Relaxed structures: Tl5Br4I

Films of Tl5Br4I with (110) faces were cut to different thicknesses. Each has the bulk's composition, and bare surfaces. Indices refer to the conventional cell of the ordered crystal (I4/mmm). On the cubic axes of the simpler crystal in which Br and I aren't told apart, (110) is of the type {100}. The in-plane lattice was held at the bulk's, and all atoms relaxed.

Tl5Br4I (I4/mmm), relaxed in PBEsol (Quantum ESPRESSO):
{"group": "I4/mmm", "cell": {"a": 4.685, "c": 33.043}, "sites": [["Br", "4e", 0, 0, 0.1002], ["Br", "4e", 0, 0, 0.298], ["I", "2b", 0, 0, 0.5], ["Tl", "2a", 0, 0, 0], ["Tl", "4e", 0, 0, 0.1997], ["Tl", "4e", 0, 0, 0.3966]]}

The (110) surface of Tl5Br4I (I4/mmm), 6.6 Å film, relaxed in r2SCAN (VASP):
20
Lattice="6.7703 0 0 -3.3851 16.8768 0 0 0 16.3184" pbc="T T F"
Tl 3.385 0 6.418
Tl 0 3.504 6.501
Tl 3.385 6.748 6.485
Tl 0 10.129 6.485
Tl 3.385 13.373 6.501
I 0 0 6.583
Br 3.385 3.388 6.751
Br 0 6.815 6.765
Br 3.385 10.062 6.765
Br 0 13.489 6.751
Br 0 3.388 9.567
Br 3.385 6.815 9.554
Br 0 10.062 9.554
Br 3.385 13.489 9.567
I 3.385 0 9.735
Tl 3.385 3.504 9.817
Tl 0 6.748 9.834
Tl 3.385 10.129 9.834
Tl 0 13.373 9.817
Tl 0 0 9.9

The (110) surface of Tl5Br4I (I4/mmm), 6.6 Å film, relaxed in PBEsol (Quantum ESPRESSO):
20
Lattice="6.6255 0 0 -3.3128 16.5214 0 0 0 16.3184" pbc="T T F"
I 0 0 6.549
Tl 3.313 0 6.493
Tl 0 3.42 6.545
Tl 3.313 6.602 6.536
Tl 0 9.919 6.536
Tl 3.313 13.101 6.545
Br 3.313 3.308 6.732
Br 0 6.671 6.735
Br 3.313 9.85 6.735
Br 0 13.214 6.732
Br 0 3.308 9.586
Br 3.313 6.671 9.584
Br 0 9.85 9.584
Br 3.313 13.214 9.586
Tl 0 0 9.825
I 3.313 0 9.769
Tl 3.313 3.42 9.773
Tl 0 6.602 9.783
Tl 3.313 9.919 9.783
Tl 0 13.101 9.773

The (110) surface of Tl5Br4I (I4/mmm), 10.0 Å film, relaxed in r2SCAN (VASP):
30
Lattice="6.7703 0 0 -3.3851 16.8768 0 0 0 19.6368" pbc="T T F"
I 0 0 6.326
Tl 3.385 0 6.371
Br 3.385 3.384 6.561
Tl 0 3.504 6.578
Tl 3.385 6.744 6.566
Br 0 6.823 6.557
Tl 0 10.133 6.566
Br 3.385 10.054 6.557
Tl 3.385 13.373 6.578
Br 0 13.493 6.561
Tl 0 0 9.818
I 3.385 0 9.818
Br 0 3.366 9.818
Tl 3.385 3.478 9.818
Tl 0 6.74 9.818
Br 3.385 6.825 9.818
Br 0 10.051 9.818
Tl 3.385 10.137 9.818
Tl 0 13.399 9.818
Br 3.385 13.51 9.818
Br 3.385 3.384 13.076
Tl 0 3.504 13.059
Tl 3.385 6.744 13.07
Br 0 6.823 13.08
Tl 0 10.133 13.07
Br 3.385 10.054 13.08
Tl 3.385 13.373 13.059
Br 0 13.493 13.076
I 0 0 13.311
Tl 3.385 0 13.265

The (110) surface of Tl5Br4I (I4/mmm), 10.0 Å film, relaxed in PBEsol (Quantum ESPRESSO):
30
Lattice="6.6255 0 0 -3.3128 16.5214 0 0 0 19.6368" pbc="T T F"
I 0 0 6.388
Tl 3.313 0 6.45
Br 3.313 3.309 6.606
Tl 0 3.421 6.644
Tl 3.313 6.603 6.627
Br 0 6.674 6.6
Br 3.313 9.847 6.6
Tl 0 9.919 6.627
Tl 3.313 13.1 6.644
Br 0 13.212 6.606
Tl 0 0 9.818
I 3.313 0 9.818
Br 0 3.292 9.818
Tl 3.313 3.4 9.818
Tl 0 6.599 9.818
Br 3.313 6.677 9.818
Br 0 9.844 9.818
Tl 3.313 9.923 9.818
Tl 0 13.121 9.818
Br 3.313 13.229 9.818
Br 3.313 3.309 13.03
Tl 0 3.421 12.993
Tl 3.313 6.603 13.01
Br 0 6.674 13.037
Br 3.313 9.847 13.037
Tl 0 9.919 13.01
Tl 3.313 13.1 12.993
Br 0 13.212 13.03
I 0 0 13.248
Tl 3.313 0 13.187

The (110) surface of Tl5Br4I (I4/mmm), 13.3 Å film, relaxed in r2SCAN (VASP):
40
Lattice="6.7703 0 0 -3.3851 16.8768 0 0 0 22.9552" pbc="T T F"
I 0 0 6.297
Tl 3.385 0 6.258
Tl 0 3.507 6.48
Tl 3.385 6.745 6.477
Tl 0 10.132 6.477
Tl 3.385 13.37 6.48
Br 3.385 3.38 6.658
Br 0 6.821 6.665
Br 3.385 10.056 6.665
Br 0 13.496 6.658
I 3.385 0 9.63
Br 0 3.373 9.611
Br 3.385 6.821 9.611
Br 0 10.055 9.611
Br 3.385 13.504 9.611
Tl 0 0 9.725
Tl 3.385 3.486 9.813
Tl 0 6.74 9.824
Tl 3.385 10.137 9.824
Tl 0 13.391 9.813
Tl 0 3.486 13.142
Tl 3.385 6.74 13.131
Tl 0 10.137 13.131
Tl 3.385 13.391 13.142
Tl 3.385 0 13.23
I 0 0 13.325
Br 3.385 3.373 13.344
Br 0 6.821 13.344
Br 3.385 10.055 13.344
Br 0 13.504 13.344
Br 0 3.38 16.297
Br 3.385 6.821 16.29
Br 0 10.056 16.29
Br 3.385 13.496 16.297
Tl 3.385 3.507 16.476
Tl 0 6.745 16.478
Tl 3.385 10.132 16.478
Tl 0 13.37 16.476
Tl 0 0 16.697
I 3.385 0 16.658

The (110) surface of Tl5Br4I (I4/mmm), 13.3 Å film, relaxed in PBEsol (Quantum ESPRESSO):
40
Lattice="6.6255 0 0 -3.3128 16.5214 0 0 0 22.9552" pbc="T T F"
I 0 0 6.368
Tl 3.313 0 6.382
Tl 0 3.421 6.588
Tl 3.313 6.601 6.583
Tl 0 9.921 6.583
Tl 3.313 13.1 6.588
Br 3.313 3.304 6.711
Br 0 6.674 6.71
Br 3.313 9.848 6.71
Br 0 13.217 6.711
Tl 0 0 9.744
I 3.313 0 9.698
Br 0 3.295 9.691
Br 3.313 6.676 9.69
Br 0 9.845 9.69
Br 3.313 13.226 9.691
Tl 3.313 3.406 9.84
Tl 0 6.595 9.846
Tl 3.313 9.926 9.846
Tl 0 13.115 9.84
Tl 0 3.406 13.116
Tl 3.313 6.595 13.109
Tl 0 9.926 13.109
Tl 3.313 13.115 13.116
Tl 3.313 0 13.212
I 0 0 13.257
Br 3.313 3.295 13.264
Br 0 6.676 13.265
Br 3.313 9.845 13.265
Br 0 13.226 13.264
Br 0 3.304 16.245
Br 3.313 6.674 16.245
Br 0 9.848 16.245
Br 3.313 13.217 16.245
Tl 3.313 3.421 16.367
Tl 0 6.601 16.372
Tl 3.313 9.921 16.372
Tl 0 13.1 16.367
Tl 0 0 16.573
I 3.313 0 16.587
